CsLiZnS2 (C2/c)

This crystal was built from RbNaZnS2 (C2/c; itself a constructed crystal) by replacing Na by Li, then replacing Rb by Cs.

Method
Structure relaxed by r2SCAN in our DFT code. Relaxed separately: the hybrid HSE06 (VASP), PBEsol (our DFT code) and mBEEF (VASP).

Computing times, on virtual CPUs of a shared AMD EPYC server
Method | k-points | One run
r2SCAN (our DFT code) | 5×5×5 | 72 s on 1 CPU
PBEsol (our DFT code) | 5×5×5 | 37 s on 1 CPU
mBEEF (VASP) | 5×5×5 | not given
HSE06 (VASP) | 3×3×3 | not given
One run is the wall time to compute the 10-atom cell from scratch, at fixed geometry with those k-points, plus any analysis of its bands, orbitals and charges, which differs between methods. Semilocal runs correct the energies, forces and stresses of HSE06 (VASP) for a coarse k-mesh, and a single run's time leaves them out.

The formation energy's elemental references include the S8 molecule. mBEEF is a meta-GGA that was fitted to molecules, solids and adsorption together. mBEEF typically makes a semiconductor's gap 0.5 eV too narrow. The HSE06 k-mesh is coarse, which can put its gap about 0.05 eV off.

Structure
Monoclinic, C2/c (No. 15), with a = 7.342 Å, b = 11.649 Å, c = 6.366 Å, β = 120.5°
Li 4e (0, 0.2451, 1/4)
S 8f (0.324, 0.1177, 0.403)
Zn 4e (0, 0.5052, 1/4)
Cs 4e (0, 0.1261, 3/4)

Stability
At 0 K, r2SCAN finds no imaginary vibration at the zone centre.

Properties
Property | r2SCAN | HSE06 | PBEsol | mBEEF
Band gap (eV) | 3.49 | 3.94 | 2.88 | 3.77
Formation energy (eV/atom) | −1.310 | −1.205 | −1.145 | −1.242
Volume per atom (Å³) | 23.45 | 23.64 | 22.67 | 23.71
Mean static permittivity | 9.1 | n/a | 9.7 | n/a
Bulk modulus (GPa) | n/a | n/a | 36 | n/a
Harmonic-mean electron mass (m_e) | 0.305 | 0.289 | 0.281 | 0.345
Harmonic-mean hole mass (m_e) | 0.74 | 0.71 | 0.69 | 0.79
Mean electronic permittivity | 4.23 | n/a | 4.74 | n/a
Shear modulus (GPa) | n/a | n/a | 17 | n/a
Debye temperature from elasticity (K) | n/a | n/a | 243 | n/a

In r2SCAN the gap is direct; the valence edge is mainly S p; the conduction edge is mainly Cs s and S s.

Experiment
A sample of this composition has been made, with a cell that fits I4/mmm (Stepanjuga et al., 2022).